Relaxed structures: BrF5

In BrF5, every Br atom was replaced by Cl or I. Each began in the structure of BrF5, and the atoms and the lattice relaxed within its symmetry.

BrF5 (Cmc21), relaxed in HSE06+D3 (VASP) (doubtful: two programs disagree under rev-vdW-DF2):
{"group": "Cmc2_1", "cell": {"a": 6.449, "b": 7.339, "c": 7.801}, "sites": [["Br", "4a", 0, 0.172, 0.0001], ["F", "4a", 0, 0.0229, 0.8156], ["F", "4a", 0, 0.3407, 0.8493], ["F", "4a", 0, 0.3506, 0.151], ["F", "8b", 0.2257, 0.3107, 0.4874]]}

BrF5 (Cmc21), relaxed in rev-vdW-DF2 (Quantum ESPRESSO) (doubtful: two programs disagree under rev-vdW-DF2):
{"group": "Cmc2_1", "cell": {"a": 6.621, "b": 7.468, "c": 7.556}, "sites": [["Br", "4a", 0, 0.169, 0.0026], ["F", "4a", 0, 0.001, 0.8164], ["F", "4a", 0, 0.3306, 0.8319], ["F", "4a", 0, 0.3554, 0.156], ["F", "8b", 0.2242, 0.3187, 0.4919]]}

BrF5 (Cmc21), relaxed in r2SCAN+D3(BJ) (VASP) (doubtful: two programs disagree under rev-vdW-DF2):
{"group": "Cmc2_1", "cell": {"a": 6.273, "b": 7.074, "c": 7.733}, "sites": [["Br", "4a", 0, 0.1696, 0.9996], ["F", "4a", 0, 0.0173, 0.8072], ["F", "4a", 0, 0.35, 0.8489], ["F", "4a", 0, 0.3522, 0.1576], ["F", "8b", 0.2148, 0.3112, 0.4887]]}

ClF5 (Cmc21), relaxed in HSE06+D3 (VASP) (doubtful: two programs disagree under rev-vdW-DF2):
{"group": "Cmc2_1", "cell": {"a": 6.216, "b": 7.282, "c": 7.648}, "sites": [["Cl", "4a", 0, 0.1836, 0.9959], ["F", "4a", 0, 0.0386, 0.8249], ["F", "4a", 0, 0.3416, 0.8538], ["F", "4a", 0, 0.3494, 0.1435], ["F", "8b", 0.2333, 0.3046, 0.4863]]}

ClF5 (Cmc21), relaxed in rev-vdW-DF2 (Quantum ESPRESSO) (doubtful: two programs disagree under rev-vdW-DF2):
{"group": "Cmc2_1", "cell": {"a": 6.326, "b": 7.335, "c": 7.546}, "sites": [["Cl", "4a", 0, 0.1771, 0.9973], ["F", "4a", 0, 0.0167, 0.8259], ["F", "4a", 0, 0.3329, 0.8412], ["F", "4a", 0, 0.3514, 0.1476], ["F", "8b", 0.2287, 0.3141, 0.4893]]}

ClF5 (Cmc21), relaxed in r2SCAN+D3(BJ) (VASP) (doubtful: two programs disagree under rev-vdW-DF2):
{"group": "Cmc2_1", "cell": {"a": 6.06, "b": 7.015, "c": 7.521}, "sites": [["Cl", "4a", 0, 0.1789, 0.996], ["F", "4a", 0, 0.0285, 0.8159], ["F", "4a", 0, 0.3482, 0.8517], ["F", "4a", 0, 0.3497, 0.1521], ["F", "8b", 0.2218, 0.3086, 0.4875]]}
